Relaxed structures: GaAlAs2

Biaxial strain was applied to GaAlAs2 in the (0001) plane. Positive strain is tensile. Indices refer to the conventional cell of the ordered crystal (R3m). On the cubic axes of the simpler crystal in which Al and Ga aren't told apart, (0001) is of the type {111}. The atoms and the rest of the lattice relaxed, so that the only stress is the imposed one.

GaAlAs2 (R3m), relaxed in PBEsol (VASP):
{"group": "R3m", "cell": {"a": 4.012, "c": 39.273}, "sites": [["Al", "3a", 0, 0, 0.7502], ["Al", "3a", 0, 0, 0], ["As", "3a", 0, 0, 0.1875], ["As", "3a", 0, 0, 0.4376], ["As", "3a", 0, 0, 0.6875], ["As", "3a", 0, 0, 0.9373], ["Ga", "3a", 0, 0, 0.2498], ["Ga", "3a", 0, 0, 0.5001]]}

GaAlAs2 (R3m), -0.8% biaxial strain in the (0001) plane, relaxed in PBEsol (VASP):
{"group": "R3m", "cell": {"a": 3.98, "c": 39.433}, "sites": [["Al", "3a", 0, 0, 0.7501], ["Al", "3a", 0, 0, 0.9998], ["As", "3a", 0, 0, 0.1876], ["As", "3a", 0, 0, 0.4378], ["As", "3a", 0, 0, 0.6876], ["As", "3a", 0, 0, 0.9374], ["Ga", "3a", 0, 0, 0.2497], ["Ga", "3a", 0, 0, 0.5]]}

GaAlAs2 (R3m), -1.6% biaxial strain in the (0001) plane, relaxed in PBEsol (VASP):
{"group": "R3m", "cell": {"a": 3.948, "c": 39.598}, "sites": [["Al", "3a", 0, 0, 0.7499], ["Al", "3a", 0, 0, 0.9996], ["As", "3a", 0, 0, 0.1878], ["As", "3a", 0, 0, 0.438], ["As", "3a", 0, 0, 0.6878], ["As", "3a", 0, 0, 0.9376], ["Ga", "3a", 0, 0, 0.2495], ["Ga", "3a", 0, 0, 0.4999]]}

GaAlAs2 (R3m), -2.4% biaxial strain in the (0001) plane, relaxed in PBEsol (VASP):
{"group": "R3m", "cell": {"a": 3.915, "c": 39.767}, "sites": [["Al", "3a", 0, 0, 0.7498], ["Al", "3a", 0, 0, 0.9994], ["As", "3a", 0, 0, 0.1879], ["As", "3a", 0, 0, 0.4382], ["As", "3a", 0, 0, 0.688], ["As", "3a", 0, 0, 0.9377], ["Ga", "3a", 0, 0, 0.2493], ["Ga", "3a", 0, 0, 0.4997]]}

GaAlAs2 (R3m), -2.4% biaxial strain in the (0001) plane, other dimensions held, relaxed in PBEsol (VASP):
{"group": "R3m", "cell": {"a": 3.915, "c": 39.273}, "sites": [["Al", "3a", 0, 0, 0.7499], ["Al", "3a", 0, 0, 0.9996], ["As", "3a", 0, 0, 0.1878], ["As", "3a", 0, 0, 0.438], ["As", "3a", 0, 0, 0.6878], ["As", "3a", 0, 0, 0.9376], ["Ga", "3a", 0, 0, 0.2495], ["Ga", "3a", 0, 0, 0.4999]]}
